Relaxed structures: HfNi2Si2

Biaxial strain was applied to HfNi2Si2 in the (001) plane. Positive strain is tensile. The atoms and the rest of the lattice relaxed, so that the only stress is the imposed one.

HfNi2Si2 (I4/mmm), -1% biaxial strain in the (001) plane, relaxed in PBEsol (VASP):
{"group": "I4/mmm", "cell": {"a": 3.674, "c": 9.708}, "sites": [["Hf", "2a", 0, 0, 0], ["Ni", "4d", 0, 0.5, 0.25], ["Si", "4e", 0, 0, 0.382]]}

HfNi2Si2 (I4/mmm), +1% biaxial strain in the (001) plane, relaxed in PBEsol (VASP):
{"group": "I4/mmm", "cell": {"a": 3.748, "c": 9.501}, "sites": [["Hf", "2a", 0, 0, 0], ["Ni", "4d", 0, 0.5, 0.25], ["Si", "4e", 0, 0, 0.3794]]}

HfNi2Si2 (I4/mmm), +2% biaxial strain in the (001) plane, relaxed in PBEsol (VASP):
{"group": "I4/mmm", "cell": {"a": 3.785, "c": 9.402}, "sites": [["Hf", "2a", 0, 0, 0], ["Ni", "4d", 0, 0.5, 0.25], ["Si", "4e", 0, 0, 0.3781]]}

HfNi2Si2 (I4/mmm), +2% biaxial strain in the (001) plane, other dimensions held, relaxed in PBEsol (VASP):
{"group": "I4/mmm", "cell": {"a": 3.785, "c": 9.605}, "sites": [["Hf", "2a", 0, 0, 0], ["Ni", "4d", 0, 0.5, 0.25], ["Si", "4e", 0, 0, 0.3792]]}
